In2PbZrO6 (R3)

This crystal was modelled from Sc2PbZrO6 (R3; itself made from BiFeO3 by substitution) by replacing Sc by In.

How was it computed?
VASP relaxed the cell in r2SCAN, with PBE PAW potentials (O, Zr_sv, In_d, Pb_d), a 520 eV cutoff, Gaussian smearing of 0.02 eV. That geometry also served for G0W0@r2SCAN (VASP). A copy was also relaxed with PBEsol (VASP).

Computing times, on virtual CPUs of a shared AMD EPYC server
Method | k-points | One run
r2SCAN (VASP) | 6×6×6 | 3.6 min on 4 CPUs
PBEsol (VASP) | 6×6×6 | 5.5 min on 1 CPU
mBJ (VASP) | 6×6×6 | 6.1 min on 2 CPUs
mTASK (VASP) | 6×6×6 | 27 min on 2 CPUs
r2SCAN0 (VASP) | 3×3×3 | 5.2 min on 16 CPUs
HSE06 (VASP) | 3×3×3 | 5.7 min on 16 CPUs
G0W0@r2SCAN (VASP) | 4×4×4 | 2.6 h on 16 CPUs
QSGW (VASP) | 2×2×2 | 54 min on 8 CPUs
G0W0+BSE (VASP) | 5×5×5 | 17 min on 16 CPUs
One run is the wall time to compute the 10-atom cell from scratch, at fixed geometry with those k-points, plus any analysis of its bands, orbitals and charges, which differs between methods. The time of a method with +BSE in its name includes its semilocal bands and screening, but not the run whose gap it borrows.

The G0W0@r2SCAN gap is rough, as its basis and k-mesh aren't fully converged. Spin-orbit coupling is left out of the properties listed below, though the crystal holds Pb. Optical values are for the mean permittivity over polarisations, from direct transitions, broadened by 0.1 eV or more, and lack excitons, local fields and phonons. They have a k-mesh of their own (12×12×12), which can leave them a few per cent off. For G0W0@r2SCAN they come from the transitions of r2SCAN, all moved by the difference between the direct gaps, which can jump by a few tenths of an eV where that gap changes its k-point or its bands. The onset of absorption is not the band gap. In tests on known crystals, it was typically 23% too low in PBEsol and 8% too low in r2SCAN. In tests on transparent crystals, the index at 589 nm was typically 11% too high in PBEsol and 6% too high in r2SCAN.

Where are the atoms?
The crystal is trigonal, R3 (No. 146, hexagonal axes), with a = 5.675 Å, c = 14.909 Å. Its sites are O 9b (0.3431, 0.3312, 0.2088), 9b (0.0360, 0.4302, 0.0527); In 3a (0, 0, 0.7849), 3a (0, 0, 0.2768); Zr 3a (0, 0, 0.4879); Pb 3a (0, 0, 0.0122).

What is known of its stability?
At 0 K, the machine-learned potential SevenNet-l3i5+D3(BJ) finds no imaginary vibration in a supercell of 80 atoms.

What does the calculation predict?
Band gap (eV): r2SCAN gives 2.86, G0W0@r2SCAN gives 3.84, PBEsol gives 2.31
Formation energy (eV/atom): r2SCAN gives −2.227, PBEsol gives −2.040
Volume per atom (Å³): r2SCAN gives 13.86, PBEsol gives 13.74
Onset of strong absorption (10 per μm), in eV: r2SCAN gives 3.38, G0W0@r2SCAN gives 4.32, PBEsol gives 2.84
Reflectance at 589 nm (%): r2SCAN gives 16.0, G0W0@r2SCAN gives 13.7, PBEsol gives 19.6

In r2SCAN the gap is indirect; the valence edge is mainly O p and Pb s; the conduction edge is mainly In s and O p. QSGW tends to overestimate gaps. The self-consistent QSGW in the program VASP gives a band gap of 4.48 eV. Excitons were added by the Bethe-Salpeter equation (G0W0+BSE, in VASP), on r2SCAN bands moved rigidly to the gap of G0W0@r2SCAN. In tests, such excitons' binding energies lay 10 to 90% above those of published calculations. The ions are held still. In a polar crystal their screening weakens the real binding, at times severalfold if it is well under 1 eV. The equation's k-mesh and limited bands can put its refractive index 5% off, or 10% near the absorption edge. Too narrow a borrowed gap puts the excitons too low by as much, and an index too high. In G0W0+BSE, the lowest direct exciton's binding energy is 0.55 eV, the lowest bright exciton's energy is 3.80 eV, the onset of strong absorption is 3.66 eV and the mean refractive index at 589 nm is 2.36. The binding energy counts from the smallest direct gap, and that exciton is dark or weak.